Trigonal Fe5Mn from first principles

This crystal was modelled from Fe5Ni (P-3m1; itself made from Fe by substitution) by replacing Ni by Mn.

We optimised the atoms and lattice with plane-wave PBE in VASP, keeping the symmetry. For comparison we relaxed it with the machine-learned potential MACE-MPA-0.

Computing times, on virtual CPUs of a shared server
Method | k-points | One run
PBE (VASP) | 17×17×3 | 2.2 min on 4 CPUs
MACE-MPA-0 | n/a | under 1 s on 1 CPU
One run is the wall time to compute the 6-atom cell from scratch, at fixed geometry with those k-points, plus any analysis of its bands, orbitals and charges, which differs between methods.

The density of states is a broadened average over interpolated bands, and can be 20% or more from the value at the Fermi level itself. The formation energy's elemental references include antiferromagnetic fcc Mn. The spins were started parallel, and another order may lie lower.

Formation energy (eV/atom): PBE gives 0.121, MACE-MPA-0 gives 0.085
Spin moment per atom (μB): PBE gives 0.89
Volume per atom (Å³): PBE gives 10.61, MACE-MPA-0 gives 10.70
Bulk modulus (GPa): MACE-MPA-0 gives 60
Density of states at E_F (states/eV per atom): PBE gives 1.48

It has no band gap in PBE, and the states at the Fermi level are mainly Fe d.

At 0 K, MACE-MPA-0 finds no imaginary vibration at the zone centre. In PBE it is unstable against its elements.

The crystal is trigonal (P-3m1). Its primitive cell in JSON:
{"lattice_angstrom": [[2.4637, 0.0, 0.0], [-1.2318, 2.1336, 0.0], [0.0, 0.0, 12.1132]], "species": ["Fe", "Fe", "Fe", "Fe", "Fe", "Mn"], "fractional": [[0.3333, 0.6667, 0.1658], [0.6667, 0.3333, 0.335], [0.0, 0.0, 0.5], [0.3333, 0.6667, 0.665], [0.6667, 0.3333, 0.8342], [0.0, 0.0, 0.0]]}